Computed properties of Au7Cu (Cmmm)

This crystal was built from Ag7Cu (Cmmm) by replacing Ag by Au.

PBEsol: plane-wave DFT (our DFT code), gave the structure
HSE06: hybrid DFT (our DFT code), relaxed for itself
PET-MAD-S 1.6: machine-learned potential, relaxed for itself
r2SCAN: meta-GGA DFT (our DFT code), relaxed for itself

Computing times, on virtual CPUs of a shared AMD EPYC server
Method | k-points | One run
PBEsol (our DFT code) | 6×6×14 | 80 s on 1 CPU
r2SCAN (our DFT code) | 6×6×14 | 58 s on 1 CPU
r2SCAN-L (VASP) | 6×6×14 | not given
HISS (our DFT code) | 5×5×11 | 50 s on 8 CPUs
HSE06 (our DFT code) | 5×5×11 | 42 s on 8 CPUs
PET-MAD-S 1.6 | n/a | under 1 s on 1 CPU
One run is the wall time to compute the 8-atom cell from scratch, at fixed geometry with those k-points, plus any analysis of its bands, orbitals and charges, which differs between methods.

PBEsol: This metal's shear constants change too much with the k-mesh or smearing to give. HSE06 tends to make a metal's bands too wide and its moments too large, so a GGA is often nearer to measurement. The density of states is a broadened average over interpolated bands, and can be 20% or more from the value at the Fermi level itself.

{"space_group": "Cmmm (No. 65)", "abc_angstrom": [7.285, 12.315, 2.917], "angles": [90, 90, 90], "sites": [["Cu", "2a", 0, 0, 0], ["Au", "2b", 0, 0.5, 0], ["Au", "4i", 0, 0.2621, 0], ["Au", "8q", 0.2273, 0.119, 0.5]]}

Property | PBEsol | HSE06 | PET-MAD-S 1.6 | r2SCAN
Formation energy (eV/atom) | −0.005 | −0.019 | 0.002 | −0.008
Volume per atom (Å³) | 16.36 | 16.95 | 17.08 | 16.85
Bulk modulus (GPa) | 171 | n/a | 120 | n/a
Density of states at E_F (states/eV per atom) | 0.27 | 0.21 | n/a | 0.26
Highest phonon at Γ (cm⁻¹) | 195 | n/a | 149 | 184

It has no band gap in PBEsol, and the states at the Fermi level are mainly Au s, Au d and Au p. It has none in HISS or HSE06 either. The force field EAM has no result, as it relaxes the crystal to another structure.

At 0 K, PET-MAD-S 1.6 finds no imaginary vibration in a supercell of 32 atoms.